Relaxed structures: MgSe

In MgSe, every Se atom was replaced by S or Te. Each began in the structure of MgSe, and the atoms and the lattice relaxed within its symmetry.

MgSe (P42/mnm), relaxed in SCAN (VASP):
{"group": "P4_2/mnm", "cell": {"a": 7.133, "c": 4.261}, "sites": [["Mg", "4f", 0.1711, 0.1711, 0], ["Se", "4g", 0.1907, 0.8093, 0]]}

MgSe (P42/mnm), relaxed in mBEEF (VASP):
{"group": "P4_2/mnm", "cell": {"a": 7.17, "c": 4.244}, "sites": [["Mg", "4f", 0.1716, 0.1716, 0], ["Se", "4g", 0.1888, 0.8112, 0]]}

MgS (P42/mnm), relaxed in SCAN (VASP):
{"group": "P4_2/mnm", "cell": {"a": 6.804, "c": 4.044}, "sites": [["Mg", "4f", 0.1736, 0.1736, 0], ["S", "4g", 0.1874, 0.8126, 0]]}

MgTe (P42/mnm), relaxed in SCAN (VASP):
{"group": "P4_2/mnm", "cell": {"a": 7.769, "c": 4.634}, "sites": [["Mg", "4f", 0.1692, 0.1692, 0], ["Te", "4g", 0.1918, 0.8082, 0]]}

MgTe (P42/mnm), relaxed in mBEEF (VASP):
{"group": "P4_2/mnm", "cell": {"a": 7.813, "c": 4.615}, "sites": [["Mg", "4f", 0.17, 0.17, 0], ["Te", "4g", 0.1895, 0.8105, 0]]}

MgS (P42/mnm), held on the lattice of MgSe, relaxed in HSE06 (VASP):
{"group": "P4_2/mnm", "cell": {"a": 7.172, "c": 4.26}, "sites": [["Mg", "4f", 0.1731, 0.1731, 0], ["S", "4g", 0.1853, 0.8147, 0]]}

MgS (P42/mnm), held on the lattice of MgSe, relaxed in SCAN (VASP):
{"group": "P4_2/mnm", "cell": {"a": 7.133, "c": 4.261}, "sites": [["Mg", "4f", 0.173, 0.173, 0], ["S", "4g", 0.1859, 0.8141, 0]]}

MgS (P42/mnm), held on the lattice of MgSe, relaxed in mBEEF (VASP):
{"group": "P4_2/mnm", "cell": {"a": 7.171, "c": 4.244}, "sites": [["Mg", "4f", 0.1725, 0.1725, 0], ["S", "4g", 0.1854, 0.8146, 0]]}
